Relaxed structures: Hg3Zn3S4Se2

A uniaxial stress strained Hg3Zn3S4Se2 along [11-20]. Positive strain is tensile. Indices refer to the conventional cell of the ordered crystal (P3m1). The atoms and the rest of the lattice relaxed, so that the only stress is the imposed one.

Hg3Zn3S4Se2 (P3m1), relaxed in HSE06 (VASP):
{"group": "P3m1", "cell": {"a": 4.062, "c": 20.15}, "sites": [["Hg", "1a", 0, 0, 0.6637], ["Hg", "1b", "1/3", "2/3", 0.4892], ["Hg", "1c", "2/3", "1/3", 0.8528], ["S", "1a", 0, 0, 0.4411], ["S", "1b", "1/3", "2/3", 0.1292], ["S", "1b", "1/3", "2/3", 0.6152], ["S", "1c", "2/3", "1/3", 0.9785], ["Se", "1a", 0, 0, 0.7947], ["Se", "1c", "2/3", "1/3", 0.285], ["Zn", "1a", 0, 0, 0.3252], ["Zn", "1b", "1/3", "2/3", 0.0126], ["Zn", "1c", "2/3", "1/3", 0.1628]]}

Hg3Zn3S4Se2 (P3m1), relaxed in r2SCAN (VASP):
{"group": "P3m1", "cell": {"a": 4.04, "c": 20.195}, "sites": [["Hg", "1a", 0, 0, 0.6646], ["Hg", "1b", "1/3", "2/3", 0.4887], ["Hg", "1c", "2/3", "1/3", 0.8552], ["S", "1a", 0, 0, 0.4384], ["S", "1b", "1/3", "2/3", 0.1294], ["S", "1b", "1/3", "2/3", 0.614], ["S", "1c", "2/3", "1/3", 0.9803], ["Se", "1a", 0, 0, 0.7948], ["Se", "1c", "2/3", "1/3", 0.284], ["Zn", "1a", 0, 0, 0.3238], ["Zn", "1b", "1/3", "2/3", 0.0138], ["Zn", "1c", "2/3", "1/3", 0.1629]]}

Hg3Zn3S4Se2 (P3m1), -1.5% uniaxial strain along [11-20], relaxed in HSE06 (VASP):
{"group": "Cm", "cell": {"a": 7.081, "b": 4.001, "c": 20.213, "beta": 90.02}, "sites": [["Hg", "2a", 0.0031, 0, 0.6641], ["Hg", "2a", 0.1734, 0.5, 0.4895], ["Hg", "2a", 0.3305, 0, 0.8533], ["S", "2a", 0.0025, 0, 0.4407], ["S", "2a", 0.1602, 0.5, 0.129], ["S", "2a", 0.1738, 0.5, 0.615], ["S", "2a", 0.3315, 0, 0.9784], ["Se", "2a", 0.0015, 0, 0.7945], ["Se", "2a", 0.3311, 0, 0.2847], ["Zn", "2a", 0.0004, 0, 0.3252], ["Zn", "2a", 0.1633, 0.5, 0.0128], ["Zn", "2a", 0.3285, 0, 0.1629]]}

Hg3Zn3S4Se2 (P3m1), -1.5% uniaxial strain along [11-20], relaxed in PBEsol (Quantum ESPRESSO):
{"group": "Cm", "cell": {"a": 6.996, "b": 3.951, "c": 20.081, "beta": 90.01}, "sites": [["Hg", "2a", 0.0031, 0, 0.6644], ["Hg", "2a", 0.1737, 0.5, 0.4891], ["Hg", "2a", 0.3306, 0, 0.8554], ["S", "2a", 0.0025, 0, 0.4389], ["S", "2a", 0.1596, 0.5, 0.1293], ["S", "2a", 0.174, 0.5, 0.6139], ["S", "2a", 0.3321, 0, 0.9798], ["Se", "2a", 0.0019, 0, 0.7942], ["Se", "2a", 0.3307, 0, 0.284], ["Zn", "2a", 0.0002, 0, 0.3245], ["Zn", "2a", 0.1636, 0.5, 0.0136], ["Zn", "2a", 0.3282, 0, 0.1628]]}

Hg3Zn3S4Se2 (P3m1), -1.5% uniaxial strain along [11-20], relaxed in r2SCAN (VASP):
{"group": "Cm", "cell": {"a": 7.045, "b": 3.979, "c": 20.257, "beta": 90.03}, "sites": [["Hg", "2a", 0.0019, 0, 0.6649], ["Hg", "2a", 0.1739, 0.5, 0.489], ["Hg", "2a", 0.3284, 0, 0.8556], ["S", "2a", 0.0027, 0, 0.4381], ["S", "2a", 0.161, 0.5, 0.1292], ["S", "2a", 0.1729, 0.5, 0.6137], ["S", "2a", 0.3319, 0, 0.9801], ["Se", "2a", 0.3322, 0, 0.2838], ["Se", "2a", 0.4999, 0.5, 0.7945], ["Zn", "2a", 0.0018, 0, 0.324], ["Zn", "2a", 0.1636, 0.5, 0.0139], ["Zn", "2a", 0.3299, 0, 0.1632]]}

Hg3Zn3S4Se2 (P3m1), -0.75% uniaxial strain along [11-20], relaxed in HSE06 (VASP):
{"group": "Cm", "cell": {"a": 7.058, "b": 4.032, "c": 20.182, "beta": 90.01}, "sites": [["Hg", "2a", 0.0016, 0, 0.6639], ["Hg", "2a", 0.1699, 0.5, 0.4893], ["Hg", "2a", 0.332, 0, 0.8531], ["S", "2a", 0.0011, 0, 0.4408], ["S", "2a", 0.1634, 0.5, 0.1291], ["S", "2a", 0.1703, 0.5, 0.6151], ["S", "2a", 0.3325, 0, 0.9784], ["Se", "2a", 0.0008, 0, 0.7946], ["Se", "2a", 0.3323, 0, 0.2848], ["Zn", "2a", 0.0002, 0, 0.3252], ["Zn", "2a", 0.1651, 0.5, 0.0127], ["Zn", "2a", 0.3309, 0, 0.1629]]}

Hg3Zn3S4Se2 (P3m1), -0.75% uniaxial strain along [11-20], relaxed in PBEsol (Quantum ESPRESSO):
{"group": "Cm", "cell": {"a": 6.972, "b": 3.981, "c": 20.048, "beta": 90.01}, "sites": [["Hg", "2a", 0.001, 0, 0.3358], ["Hg", "2a", 0.1696, 0.5, 0.511], ["Hg", "2a", 0.3321, 0, 0.1448], ["S", "2a", 0.0008, 0, 0.5608], ["S", "2a", 0.1635, 0.5, 0.8706], ["S", "2a", 0.1698, 0.5, 0.3859], ["S", "2a", 0.3333, 0, 0.0201], ["Se", "2a", 0.0011, 0, 0.2057], ["Se", "2a", 0.332, 0, 0.7158], ["Zn", "2a", 0.0001, 0, 0.6756], ["Zn", "2a", 0.1657, 0.5, 0.9865], ["Zn", "2a", 0.3311, 0, 0.8373]]}

Hg3Zn3S4Se2 (P3m1), -0.75% uniaxial strain along [11-20], relaxed in r2SCAN (VASP):
{"group": "Cm", "cell": {"a": 7.023, "b": 4.009, "c": 20.224, "beta": 90.02}, "sites": [["Hg", "2a", 0.0014, 0, 0.6647], ["Hg", "2a", 0.171, 0.5, 0.4888], ["Hg", "2a", 0.3314, 0, 0.8554], ["S", "2a", 0.0019, 0, 0.4383], ["S", "2a", 0.1631, 0.5, 0.1293], ["S", "2a", 0.1703, 0.5, 0.6138], ["S", "2a", 0.3319, 0, 0.9802], ["Se", "2a", 0.0004, 0, 0.7947], ["Se", "2a", 0.3326, 0, 0.2839], ["Zn", "2a", 0.0008, 0, 0.3239], ["Zn", "2a", 0.1644, 0.5, 0.0139], ["Zn", "2a", 0.3308, 0, 0.1631]]}

Hg3Zn3S4Se2 (P3m1), +0.75% uniaxial strain along [11-20], relaxed in HSE06 (VASP):
{"group": "Cm", "cell": {"a": 7.013, "b": 4.093, "c": 20.118, "beta": 90.01}, "sites": [["Hg", "2a", 0.0021, 0, 0.6635], ["Hg", "2a", 0.1652, 0.5, 0.8527], ["Hg", "2a", 0.3368, 0, 0.489], ["S", "2a", 0.0013, 0, 0.4412], ["S", "2a", 0.1657, 0.5, 0.9786], ["S", "2a", 0.3296, 0, 0.1294], ["S", "2a", 0.3374, 0, 0.6154], ["Se", "2a", 0.0008, 0, 0.7948], ["Se", "2a", 0.1655, 0.5, 0.2852], ["Zn", "2a", 0.0002, 0, 0.3251], ["Zn", "2a", 0.1637, 0.5, 0.1627], ["Zn", "2a", 0.3316, 0, 0.0126]]}

Hg3Zn3S4Se2 (P3m1), +0.75% uniaxial strain along [11-20], relaxed in PBEsol (Quantum ESPRESSO):
{"group": "Cm", "cell": {"a": 6.924, "b": 4.042, "c": 19.982, "beta": 90.01}, "sites": [["Hg", "2a", 0.0011, 0, 0.3363], ["Hg", "2a", 0.1654, 0.5, 0.1453], ["Hg", "2a", 0.3363, 0, 0.5114], ["S", "2a", 0.0008, 0, 0.5605], ["S", "2a", 0.1666, 0.5, 0.0199], ["S", "2a", 0.33, 0, 0.8703], ["S", "2a", 0.3366, 0, 0.3857], ["Se", "2a", 0.0011, 0, 0.2055], ["Se", "2a", 0.1654, 0.5, 0.7155], ["Zn", "2a", 0.0001, 0, 0.6757], ["Zn", "2a", 0.1643, 0.5, 0.8374], ["Zn", "2a", 0.3324, 0, 0.9867]]}

Hg3Zn3S4Se2 (P3m1), +0.75% uniaxial strain along [11-20], relaxed in r2SCAN (VASP):
{"group": "Cm", "cell": {"a": 6.975, "b": 4.07, "c": 20.162, "beta": 90.02}, "sites": [["Hg", "2a", 0.0015, 0, 0.6643], ["Hg", "2a", 0.1652, 0.5, 0.855], ["Hg", "2a", 0.3377, 0, 0.4885], ["S", "2a", 0.002, 0, 0.4386], ["S", "2a", 0.1644, 0.5, 0.9804], ["S", "2a", 0.3299, 0, 0.1296], ["S", "2a", 0.337, 0, 0.6141], ["Se", "2a", 0.0007, 0, 0.7949], ["Se", "2a", 0.1662, 0.5, 0.2842], ["Zn", "2a", 0.001, 0, 0.3238], ["Zn", "2a", 0.1643, 0.5, 0.1629], ["Zn", "2a", 0.3301, 0, 0.0138]]}

Hg3Zn3S4Se2 (P3m1), +1.5% uniaxial strain along [11-20], relaxed in HSE06 (VASP):
{"group": "Cm", "cell": {"a": 6.991, "b": 4.123, "c": 20.085, "beta": 90.04}, "sites": [["Hg", "2a", 0.0046, 0, 0.6634], ["Hg", "2a", 0.163, 0.5, 0.8525], ["Hg", "2a", 0.3405, 0, 0.4888], ["S", "2a", 0.003, 0, 0.4414], ["S", "2a", 0.1645, 0.5, 0.9787], ["S", "2a", 0.326, 0, 0.1295], ["S", "2a", 0.3418, 0, 0.6155], ["Se", "2a", 0.001, 0, 0.7949], ["Se", "2a", 0.1645, 0.5, 0.2853], ["Zn", "2a", 0.0005, 0, 0.325], ["Zn", "2a", 0.1608, 0.5, 0.1626], ["Zn", "2a", 0.3298, 0, 0.0125]]}

Hg3Zn3S4Se2 (P3m1), +1.5% uniaxial strain along [11-20], relaxed in PBEsol (Quantum ESPRESSO):
{"group": "Cm", "cell": {"a": 6.9, "b": 4.072, "c": 19.95, "beta": 90.02}, "sites": [["Hg", "2a", 0.0042, 0, 0.6635], ["Hg", "2a", 0.1639, 0.5, 0.8545], ["Hg", "2a", 0.3406, 0, 0.4884], ["S", "2a", 0.0026, 0, 0.4397], ["S", "2a", 0.1651, 0.5, 0.9801], ["S", "2a", 0.3256, 0, 0.1298], ["S", "2a", 0.3416, 0, 0.6145], ["Se", "2a", 0.002, 0, 0.7946], ["Se", "2a", 0.1638, 0.5, 0.2847], ["Zn", "2a", 0.1608, 0.5, 0.1625], ["Zn", "2a", 0.33, 0, 0.0133], ["Zn", "2a", 0.5, 0.5, 0.3243]]}

Hg3Zn3S4Se2 (P3m1), +1.5% uniaxial strain along [11-20], relaxed in r2SCAN (VASP):
{"group": "Cm", "cell": {"a": 6.95, "b": 4.1, "c": 20.133, "beta": 90.07}, "sites": [["Hg", "2a", 0.006, 0, 0.664], ["Hg", "2a", 0.1637, 0.5, 0.8547], ["Hg", "2a", 0.3425, 0, 0.4883], ["S", "2a", 0.0043, 0, 0.4388], ["S", "2a", 0.1621, 0.5, 0.9804], ["S", "2a", 0.3244, 0, 0.1298], ["S", "2a", 0.3432, 0, 0.6142], ["Se", "2a", 0.0014, 0, 0.7949], ["Se", "2a", 0.165, 0.5, 0.2844], ["Zn", "2a", 0.0014, 0, 0.3238], ["Zn", "2a", 0.1593, 0.5, 0.163], ["Zn", "2a", 0.3269, 0, 0.0137]]}

Hg3Zn3S4Se2 (P3m1), +1.5% uniaxial strain along [11-20], other dimensions held, relaxed in HSE06 (VASP):
{"group": "Cm", "cell": {"a": 7.036, "b": 4.123, "c": 20.15, "beta": 90.0}, "sites": [["Hg", "2a", 0.003, 0, 0.6633], ["Hg", "2a", 0.1643, 0.5, 0.8522], ["Hg", "2a", 0.3381, 0, 0.4889], ["S", "2a", 0.0019, 0, 0.4415], ["S", "2a", 0.1652, 0.5, 0.9784], ["S", "2a", 0.3284, 0, 0.1294], ["S", "2a", 0.3391, 0, 0.6156], ["Se", "2a", 0.0008, 0, 0.7949], ["Se", "2a", 0.1652, 0.5, 0.2854], ["Zn", "2a", 0.0003, 0, 0.3252], ["Zn", "2a", 0.1627, 0.5, 0.1628], ["Zn", "2a", 0.3309, 0, 0.0125]]}

Hg3Zn3S4Se2 (P3m1), +1.5% uniaxial strain along [11-20], other dimensions held, relaxed in PBEsol (Quantum ESPRESSO):
{"group": "Cm", "cell": {"a": 6.948, "b": 4.072, "c": 20.016, "beta": 90.0}, "sites": [["Hg", "2a", 0.0029, 0, 0.6634], ["Hg", "2a", 0.1646, 0.5, 0.8542], ["Hg", "2a", 0.338, 0, 0.4885], ["S", "2a", 0.0017, 0, 0.4399], ["S", "2a", 0.1656, 0.5, 0.9799], ["S", "2a", 0.3283, 0, 0.1297], ["S", "2a", 0.339, 0, 0.6145], ["Se", "2a", 0.0012, 0, 0.7946], ["Se", "2a", 0.1648, 0.5, 0.2848], ["Zn", "2a", 0.1628, 0.5, 0.1627], ["Zn", "2a", 0.3312, 0, 0.0132], ["Zn", "2a", 0.5, 0.5, 0.3245]]}

Hg3Zn3S4Se2 (P3m1), +1.5% uniaxial strain along [11-20], other dimensions held, relaxed in r2SCAN (VASP):
{"group": "Cm", "cell": {"a": 6.997, "b": 4.1, "c": 20.196, "beta": 90.0}, "sites": [["Hg", "2a", 0.0046, 0, 0.6639], ["Hg", "2a", 0.1651, 0.5, 0.8545], ["Hg", "2a", 0.34, 0, 0.4883], ["S", "2a", 0.0034, 0, 0.439], ["S", "2a", 0.1628, 0.5, 0.9802], ["S", "2a", 0.3265, 0, 0.1297], ["S", "2a", 0.3406, 0, 0.6142], ["Se", "2a", 0.0015, 0, 0.7949], ["Se", "2a", 0.1657, 0.5, 0.2845], ["Zn", "2a", 0.0012, 0, 0.3241], ["Zn", "2a", 0.1606, 0.5, 0.163], ["Zn", "2a", 0.3281, 0, 0.0137]]}
